Monoclinic Na4Li2Co3O6 from first principles

The starting structure is that of Na2MnO2 (C2/c), with Mn replaced by Co, and the Na on one of its sites replaced by Li.

Method
VASP relaxed the atoms and the lattice in PBE+U, with PBE PAW potentials (Li_sv, O, Na_pv, Co), a 520 eV cutoff, Gaussian smearing of 0.05 eV, U = 3.32 eV on Co d and 3×3×5 k-points along the computed cell's own vectors. r2SCAN was run once at that geometry, with no U, from the same starting spins. The spins are collinear and spin–orbit coupling is left out, so no moment has an orbital part. An atom's moment is the part within a sphere round it, so the atoms' moments needn't add up to the cell's. In a test, such moments on V to Ni lay typically 0.2 to 0.4 μB from measured ordered moments. In a test, a search of spin orders like the one below ended with antiparallel spins for three in four known antiferromagnets, and with parallel ones for seven in eight ferromagnets.

Computing times, on virtual CPUs of a shared Intel Xeon server
Method | k-points | Work | Runs | Total CPU time
PBE+U (VASP) | 3×3×5 | 1 cell of 30 atoms, relaxed | 6 | 7.7 h
r2SCAN (VASP) | 3×3×5 | 1 cell of 30 atoms, fixed geometry | 1 | 1.8 h
A total includes any relaxation, mostly from another method's geometry, and further runs for band edges, spin states, other properties or references, whose cells and meshes can differ.

The PBE+U formation energy is against the pure elements, each relaxed by the same method but with no U on Co. It includes the fitted corrections of Wang et al. (2021) that the Materials Project uses: −0.687 eV for each O and −1.638 eV for each Co. In a test on known compounds, such values lay typically 0.05 eV per atom from measured enthalpies, and over 0.18 in one case of ten. It doesn't show whether the crystal is stable against other compounds.

Structure
The crystal is monoclinic (C2/c). Its 30-atom cell in POSCAR format:
Na4Li2Co3O6
1.0
5.958 -6.1363 -0.232
5.958 6.1363 -0.232
-2.9966 0 5.2716
Li O Na Co
4 12 8 6
Direct
0.4433 0.3685 0.7734
0.5567 0.6315 0.2266
0.3685 0.4433 0.2734
0.6315 0.5567 0.7266
0.9125 0.3137 0.5327
0.6863 0.0875 0.9673
0.0875 0.6863 0.4673
0.3137 0.9125 0.0327
0.7514 0.839 0.4552
0.161 0.2486 0.0448
0.839 0.7514 0.9552
0.2486 0.161 0.5448
0.5377 0.3206 0.4362
0.6794 0.4623 0.0638
0.3206 0.5377 0.9362
0.4623 0.6794 0.5638
0.0467 0.9533 0.75
0.9533 0.0467 0.25
0.2466 0.7534 0.25
0.7534 0.2466 0.75
0.0314 0.3949 0.2839
0.6051 0.9686 0.2161
0.9686 0.6051 0.7161
0.3949 0.0314 0.7839
0.3069 0.6931 0.75
0.1454 0.3163 0.765
0.6837 0.8546 0.735
0.6931 0.3069 0.25
0.8546 0.6837 0.235
0.3163 0.1454 0.265

Spin moments in μB, in the same order of atoms:
PBE+U: 0.00 0.00 0.00 0.00 0.00 0.00 0.00 0.00 0.00 0.00 0.00 0.00 −0.09 −0.09 0.09 0.09 0.00 0.00 0.00 0.00 0.00 0.00 0.00 0.00 2.61 2.58 2.58 −2.61 −2.58 −2.58
r2SCAN: 0.00 0.00 0.00 0.00 0.00 0.00 0.00 0.00 0.00 0.00 0.00 0.00 −0.12 −0.12 0.12 0.12 0.00 0.00 0.00 0.00 0.00 0.00 0.00 0.00 2.52 2.49 2.49 −2.52 −2.49 −2.49

Results
Net spin moment of the 30-atom cell: PBE+U gives 0.00 μB, r2SCAN gives 0.00 μB
Formation energy: PBE+U gives −1.531 eV/atom
Volume: PBE+U gives 12.56 Å³ per atom

In PBE+U the state given has antiparallel spins that cancel, and a gap at the computed k-points. Its spins started with sizes of 4 μB on Co. The crystal was first relaxed from a start with parallel spins, and two other patterns of signs were then tried at that geometry. The lower lay 53 meV per atom of Co below the first state, so it was relaxed in its turn and is the one given. The first had parallel spins, with a net moment of 18.00 μB for this cell. An order that wasn't tried may lie lower. The relaxation kept the symmetry of the atoms and their starting spins. Any distortions of under 0.02 Å were then averaged out.